Relaxed structures: Ti3In

In Ti3In, one In atom in 6 was replaced by Pd or Pt. All runs used one cell of 24 atoms, in which the atoms and the lattice relaxed.

Pd substituting for In in Ti3In (P63/mmc), 1 in 6, relaxed in r2SCAN (VASP):
{"group": "R32", "cell": {"a": 10.129, "c": 14.361}, "sites": [["In", "6c", 0, 0, 0.3354], ["In", "9e", 0, 0.6672, 0.5], ["Pd", "3a", 0, 0, 0], ["Ti", "9d", 0, 0.4994, 0], ["Ti", "9e", 0, 0.1727, 0.5], ["Ti", "18f", 0.0007, 0.1645, 0.8339], ["Ti", "18f", 0.004, 0.5028, 0.6666]]}

Pd substituting for In in Ti3In (P63/mmc), 1 in 6, relaxed in PBEsol (GPAW):
{"group": "R32", "cell": {"a": 10.006, "c": 14.228}, "sites": [["In", "6c", 0, 0, 0.1643], ["In", "9d", 0, 0.6673, 0], ["Pd", "3b", 0, 0, 0.5], ["Ti", "9d", 0, 0.1738, 0], ["Ti", "9e", 0, 0.4989, 0.5], ["Ti", "18f", 0.0007, 0.1648, 0.3338], ["Ti", "18f", 0.0041, 0.5021, 0.1666]]}

Pt substituting for In in Ti3In (P63/mmc), 1 in 6, relaxed in r2SCAN (VASP):
{"group": "R32", "cell": {"a": 10.11, "c": 14.386}, "sites": [["In", "6c", 0, 0, 0.3359], ["In", "9e", 0, 0.6677, 0.5], ["Pt", "3a", 0, 0, 0], ["Ti", "9d", 0, 0.4992, 0], ["Ti", "9e", 0, 0.1741, 0.5], ["Ti", "18f", 0.001, 0.1636, 0.8341], ["Ti", "18f", 0.0064, 0.504, 0.6665]]}

Pt substituting for In in Ti3In (P63/mmc), 1 in 6, relaxed in PBEsol (GPAW):
{"group": "R32", "cell": {"a": 9.994, "c": 14.237}, "sites": [["In", "6c", 0, 0, 0.3363], ["In", "9e", 0, 0.6678, 0.5], ["Pt", "3a", 0, 0, 0], ["Ti", "9d", 0, 0.4985, 0], ["Ti", "9e", 0, 0.175, 0.5], ["Ti", "18f", 0.001, 0.164, 0.8341], ["Ti", "18f", 0.0059, 0.5031, 0.6664]]}
